Relaxed structures: Fe4CoGa2

Films of Fe4CoGa2 with (0001) faces were cut to different thicknesses. Each has the bulk's composition, and bare surfaces. Indices refer to the conventional cell of the ordered crystal (R-3m). The in-plane lattice was held at the bulk's, and all atoms relaxed.

The (0001) surface of Fe4CoGa2 (R-3m), 5.8 Å film, spin-polarized, relaxed in PBEsol:
7
Lattice="3.988 0 0 -1.994 3.4537 0 0 0 17.8694" pbc="T T F"
Fe 1.994 1.151 6.675
Ga 0 0 7.27
Fe 0 2.302 7.96
Co 1.994 1.151 8.935
Fe 0 0 9.91
Ga 0 2.302 10.599
Fe 1.994 1.151 11.195

The (0001) surface of Fe4CoGa2 (R-3m), 5.8 Å film, spin-polarized, relaxed in r2SCAN:
7
Lattice="4.0998 0 0 -2.0499 3.5505 0 0 0 17.8694" pbc="T T F"
Fe 2.05 1.184 6.652
Ga 0 0 7.206
Fe 0 2.367 7.985
Co 2.05 1.184 8.935
Fe 0 0 9.885
Ga 0 2.367 10.663
Fe 2.05 1.184 11.217

The (0001) surface of Fe4CoGa2 (R-3m), 11.6 Å film, spin-polarized, relaxed in PBEsol:
14
Lattice="3.988 0 0 -1.994 3.4537 0 0 0 23.6685" pbc="T T F"
Fe 1.994 1.151 6.609
Fe 0 2.302 7.373
Ga 0 0 7.916
Co 1.994 1.151 8.926
Ga 0 2.302 9.844
Fe 0 0 10.668
Fe 1.994 1.151 11.357
Fe 0 2.302 12.312
Fe 0 0 13
Ga 1.994 1.151 13.825
Co 0 2.302 14.743
Ga 0 0 15.752
Fe 1.994 1.151 16.296
Fe 0 2.302 17.06

The (0001) surface of Fe4CoGa2 (R-3m), 17.4 Å film, spin-polarized, relaxed in PBEsol:
21
Lattice="3.988 0 0 -1.994 3.4537 0 0 0 29.4676" pbc="T T F"
Fe 1.994 1.151 6.61
Fe 0 2.302 7.368
Ga 0 0 7.918
Co 1.994 1.151 8.925
Ga 0 2.302 9.84
Fe 0 0 10.668
Fe 1.994 1.151 11.364
Fe 0 2.302 12.304
Fe 0 0 13
Ga 1.994 1.151 13.845
Co 0 2.302 14.734
Ga 0 0 15.623
Fe 1.994 1.151 16.468
Fe 0 2.302 17.163
Fe 0 0 18.104
Fe 1.994 1.151 18.8
Ga 0 2.302 19.628
Co 0 0 20.543
Ga 1.994 1.151 21.549
Fe 0 2.302 22.099
Fe 0 0 22.857
